Computed properties of HgMnS2 (Cm)

HgMnS2 was derived from CdZnS2 (R3m; itself made from CdS by substitution) by relaxing it anew from a structure of space group P3m1, then replacing Cd by Hg, then replacing Zn by Mn.

Structure relaxed by PBE in the program VASP. Relaxed separately: the machine-learned potential MACE-MPA-0.

Computing times, on virtual CPUs of a shared server
Method | k-points | One run
PBE (VASP) | 6×4×6 | 2.8 min on 4 CPUs
MACE-MPA-0 | n/a | under 1 s on 1 CPU
One run is the wall time to compute the 8-atom cell from scratch, at fixed geometry with those k-points, plus any analysis of its bands, orbitals and charges, which differs between methods.

The relaxed crystal lies within 0.1 Å of the higher symmetry P3m1. In a test of crystals so near a higher symmetry, about one in twenty had stopped over 1 meV per atom short of its minimum. Spin-orbit coupling is left out of the properties listed below, though the crystal holds Hg. The formation energy's elemental references include antiferromagnetic fcc Mn and the S8 molecule. Bulk HgMnS2 was computed with one antiparallel order, which can lower its symmetry. At its relaxed geometry under PBE, the parallel order ends about 145 meV per magnetic atom higher, and no other order was tried.

The crystal is monoclinic (Cm). Its 8-atom cell in fractional coordinates:
a, b, c = 4.091, 6.97, 7.858 Å; α, β, γ = 63.07°, 105.09°, 90°
S 0.447 0.8893 0.894
S 0.1757 0.8207 0.3513
S 0.947 0.3893 0.894
S 0.6757 0.3207 0.3513
Mn 0.4978 0.5059 0.9956
Mn 0.9978 0.0059 0.9956
Hg 0.2555 0.0747 0.511
Hg 0.7555 0.5747 0.511

Property | PBE | MACE-MPA-0
Band gap (eV) | 0.51 | n/a
Formation energy (eV/atom) | −0.351 | −0.341
Volume per atom (Å³) | 23.88 | 24.71
Bulk modulus (GPa) | n/a | 47
Harmonic-mean electron mass (m_e) | 0.146 | n/a

In PBE the gap is nearly direct; the valence edge is mainly Mn d and S p; the conduction edge is mainly Hg s and S s. Local-orbital RPBE in the program SIESTA disagrees on the band gap, giving 0.91 eV.

At 0 K, MACE-MPA-0 finds no imaginary vibration in a supercell of 16 atoms.